Relaxed structures: W2IrPt

One point defect at a time was put into W2IrPt: Pt-on-W antisite (site 2 of 2); Pt vacancy. The perfect cell has 32 atoms. Its lattice was held, and the atoms relaxed.

A neutral Pt-on-W antisite (site 2 of 2) in W2IrPt (Pmm2), 32-atom cell, relaxed in PBE (VASP):
{"group": "Imm2", "cell": {"a": 8.981, "b": 11.115, "c": 9.827}, "sites": [["Ir", "8e", 0.2488, 0.3753, 0.914], ["Ir", "8e", 0.2492, 0.3763, 0.4147], ["Pt", "2a", 0, 0, 0.8368], ["Pt", "4d", 0, 0.1246, 0.0884], ["Pt", "4d", 0, 0.1271, 0.5819], ["Pt", "4d", 0, 0.3746, 0.0841], ["Pt", "4d", 0, 0.3752, 0.5842], ["W", "2a", 0, 0, 0.3353], ["W", "2b", 0, 0.5, 0.331], ["W", "2b", 0, 0.5, 0.8325], ["W", "4c", 0.2484, 0.5, 0.6664], ["W", "4c", 0.2492, 0.5, 0.1677], ["W", "4d", 0, 0.249, 0.3348], ["W", "4d", 0, 0.2512, 0.8358], ["W", "8e", 0.2494, 0.25, 0.6657]]}

A neutral Pt vacancy in W2IrPt (Pmm2), 32-atom cell, relaxed in PBE (VASP):
{"group": "Imm2", "cell": {"a": 8.981, "b": 11.115, "c": 9.827}, "sites": [["Ir", "4c", 0.2495, 0, 0.9176], ["Ir", "4c", 0.2496, 0.5, 0.9137], ["Ir", "8e", 0.2495, 0.2498, 0.9144], ["Pt", "2a", 0, 0, 0.5866], ["Pt", "2b", 0, 0.5, 0.0849], ["Pt", "2b", 0, 0.5, 0.5861], ["Pt", "4d", 0, 0.2498, 0.5875], ["Pt", "4d", 0, 0.25, 0.0853], ["W", "4d", 0, 0.1225, 0.84], ["W", "4d", 0, 0.1241, 0.3318], ["W", "4d", 0, 0.3737, 0.335], ["W", "4d", 0, 0.3752, 0.8328], ["W", "8e", 0.2445, 0.1232, 0.1617], ["W", "8e", 0.2494, 0.3747, 0.1663]]}
